Relaxed structures: NbRh2Al

One point defect at a time was put into NbRh2Al: Al vacancy; Rh-on-Al antisite. The perfect cell has 32 atoms. Its lattice was held, and the atoms relaxed.

NbRh2Al (P4/mmm), relaxed in r2SCAN:
{"group": "P4/mmm", "cell": {"a": 2.888, "c": 6.925}, "sites": [["Al", "1d", 0.5, 0.5, 0.5], ["Nb", "1c", 0.5, 0.5, 0], ["Rh", "2g", 0, 0, 0.2761]]}

NbRh2Al (P4/mmm), relaxed in r2SCAN+SOC:
{"group": "P4/mmm", "cell": {"a": 2.887, "c": 6.926}, "sites": [["Al", "1d", 0.5, 0.5, 0.5], ["Nb", "1c", 0.5, 0.5, 0], ["Rh", "2g", 0, 0, 0.2761]]}

A neutral Al vacancy in NbRh2Al (P4/mmm), 32-atom cell, relaxed in r2SCAN:
{"group": "I4/mmm", "cell": {"a": 8.167, "c": 13.851}, "sites": [["Al", "2b", 0, 0, 0.5], ["Al", "4c", 0, 0.5, 0], ["Al", "8h", 0.2462, 0.2462, 0], ["Nb", "4d", 0, 0.5, 0.25], ["Nb", "4e", 0, 0, 0.246], ["Nb", "8f", 0.25, 0.25, 0.25], ["Rh", "16n", 0, 0.2485, 0.1131], ["Rh", "16n", 0, 0.2492, 0.3877]]}

A neutral Al vacancy in NbRh2Al (P4/mmm), 32-atom cell, relaxed in PBEsol:
{"group": "I4/mmm", "cell": {"a": 8.126, "c": 13.81}, "sites": [["Al", "2b", 0, 0, 0.5], ["Al", "4c", 0, 0.5, 0], ["Al", "8h", 0.2456, 0.2456, 0], ["Nb", "4d", 0, 0.5, 0.25], ["Nb", "4e", 0, 0, 0.2468], ["Nb", "8f", 0.25, 0.25, 0.25], ["Rh", "16n", 0, 0.2482, 0.114], ["Rh", "16n", 0, 0.2493, 0.3871]]}

A neutral Al vacancy in NbRh2Al (P4/mmm), 32-atom cell, relaxed in r2SCAN+SOC:
{"group": "I4/mmm", "cell": {"a": 8.167, "c": 13.853}, "sites": [["Al", "2b", 0, 0, 0.5], ["Al", "4c", 0, 0.5, 0], ["Al", "8h", 0.2462, 0.2462, 0], ["Nb", "4d", 0, 0.5, 0.25], ["Nb", "4e", 0, 0, 0.2462], ["Nb", "8f", 0.25, 0.25, 0.25], ["Rh", "16n", 0, 0.2484, 0.1131], ["Rh", "16n", 0, 0.2493, 0.3878]]}

A neutral Rh-on-Al antisite in NbRh2Al (P4/mmm), 32-atom cell, relaxed in r2SCAN:
{"group": "I4/mmm", "cell": {"a": 8.167, "c": 13.851}, "sites": [["Al", "2b", 0, 0, 0.5], ["Al", "4c", 0, 0.5, 0], ["Al", "8h", 0.2471, 0.2471, 0], ["Nb", "4d", 0, 0.5, 0.25], ["Nb", "4e", 0, 0, 0.2509], ["Nb", "8f", 0.25, 0.25, 0.25], ["Rh", "2a", 0, 0, 0], ["Rh", "16n", 0, 0.2501, 0.3878], ["Rh", "16n", 0, 0.2528, 0.1137]]}

A neutral Rh-on-Al antisite in NbRh2Al (P4/mmm), 32-atom cell, relaxed in PBEsol:
{"group": "I4/mmm", "cell": {"a": 8.126, "c": 13.81}, "sites": [["Al", "2b", 0, 0, 0.5], ["Al", "4c", 0, 0.5, 0], ["Al", "8h", 0.2464, 0.2464, 0], ["Nb", "4d", 0, 0.5, 0.25], ["Nb", "4e", 0, 0, 0.2515], ["Nb", "8f", 0.25, 0.25, 0.25], ["Rh", "2a", 0, 0, 0], ["Rh", "16n", 0, 0.2503, 0.3872], ["Rh", "16n", 0, 0.2522, 0.1148]]}

A neutral Rh-on-Al antisite in NbRh2Al (P4/mmm), 32-atom cell, relaxed in r2SCAN+SOC:
{"group": "I4/mmm", "cell": {"a": 8.167, "c": 13.853}, "sites": [["Al", "2b", 0, 0, 0.5], ["Al", "4c", 0, 0.5, 0], ["Al", "8h", 0.247, 0.247, 0], ["Nb", "4d", 0, 0.5, 0.25], ["Nb", "4e", 0, 0, 0.251], ["Nb", "8f", 0.25, 0.25, 0.25], ["Rh", "2a", 0, 0, 0], ["Rh", "16n", 0, 0.2501, 0.3879], ["Rh", "16n", 0, 0.2528, 0.1138]]}
